Tetragonal TiTa2Nb3 from first principles

TiTa2Nb3 was built from TiTa2Mo3 (P4/mmm) by replacing Mo by Nb.

Method
We optimised the atoms and lattice with plane-wave r2SCAN, keeping the symmetry. For comparison we relaxed it with the hybrid HSE06, PBEsol and the machine-learned potential PET-OMAD-S.

Computing times, on virtual CPUs of a shared AMD EPYC server
Method | k-points | One run
r2SCAN | 12×12×4 | 68 s on 1 CPU
PBEsol | 12×12×4 | 40 s on 1 CPU
r2SCAN+SOC | 12×12×4 | 93 s on 1 CPU
HSE06 | 10×10×3 | 37 s on 4 CPUs
PET-OMAD-S | n/a | under 1 s on 1 CPU
One run is the wall time to compute the 6-atom cell from scratch, at fixed geometry with those k-points, plus any analysis of its bands, orbitals and charges, which differs between methods.

HSE06 tends to make a metal's bands too wide and its moments too large, so a GGA is often nearer to measurement. The density of states is a broadened average over interpolated bands, and can be 20% or more from the value at the Fermi level itself.

Properties
Property | Method and value
Formation energy (eV/atom) | r2SCAN gives 0.041, HSE06 gives 0.061, PBEsol gives 0.029, PET-OMAD-S gives 0.025
Volume per atom (Å³) | r2SCAN gives 17.86, HSE06 gives 17.79, PBEsol gives 17.37, PET-OMAD-S gives 17.36
Bulk modulus (GPa) | HSE06 gives 171, PBEsol gives 175, PET-OMAD-S gives 144
Density of states at E_F (states/eV per atom) | r2SCAN gives 1.63, HSE06 gives 1.40, PBEsol gives 1.63
Highest phonon at Γ (cm⁻¹) | r2SCAN gives 209, HSE06 gives 199, PBEsol gives 209, PET-OMAD-S gives 216

It has no band gap in r2SCAN, and the states at the Fermi level are mainly Nb d, Ta d and Ti d. It has none in HSE06 either.

Stability
At 0 K, r2SCAN finds no imaginary vibration at the zone centre. In r2SCAN it is unstable against its elements.

Structure
The crystal is tetragonal, P4/mmm (No. 123), with a = 3.300 Å, c = 9.838 Å. Its sites are Ti 1a (0, 0, 0); Nb 1d (1/2, 1/2, 1/2), 2h (1/2, 1/2, 0.168); Ta 2g (0, 0, 0.331).